Relaxed structures: MgSnO2

In MgSnO2, every Sn atom was replaced by Cu, Ge or Pb. Each began in the structure of MgSnO2, and the atoms and the lattice relaxed within its symmetry.

MgCuO2 (P4mm), unstable to distortion according to a learned potential, relaxed in PBE+D3(BJ) (VASP):
{"group": "P4mm", "cell": {"a": 3.756, "c": 2.842}, "sites": [["Cu", "1a", 0, 0, 0.126], ["Mg", "1b", 0.5, 0.5, 0.6271], ["O", "2c", 0, 0.5, 0.1234]]}

MgPbO2 (P4mm), held on the lattice of MgSnO2, relaxed in PBE+D3(BJ) (VASP):
{"group": "P4mm", "cell": {"a": 3.865, "c": 4.577}, "sites": [["Mg", "1b", 0.5, 0.5, 0.8622], ["O", "2c", 0, 0.5, 0.9541], ["Pb", "1a", 0, 0, 0.2295]]}
